Relaxed structures: Mo3Ir

In Mo3Ir, every Ir atom was replaced by Cu, Rh or Ag. Each began in the structure of Mo3Ir, and the atoms and the lattice relaxed within its symmetry.

Mo3Ag (Pm-3n), relaxed in r2SCAN (VASP):
{"group": "Pm-3n", "cell": {"a": 5.023}, "sites": [["Ag", "2a", 0, 0, 0], ["Mo", "6c", 0, 0.5, 0.25]]}

Mo3Ag (Pm-3n), held on the lattice of Mo3Ir, relaxed in r2SCAN (VASP):
{"group": "Pm-3n", "cell": {"a": 4.975}, "sites": [["Ag", "2a", 0, 0, 0], ["Mo", "6c", 0, 0.5, 0.25]]}

Mo3Ag (Pm-3n), held on the lattice of Mo3Ir, relaxed in PBEsol (VASP):
{"group": "Pm-3n", "cell": {"a": 4.943}, "sites": [["Ag", "2a", 0, 0, 0], ["Mo", "6c", 0, 0.5, 0.25]]}
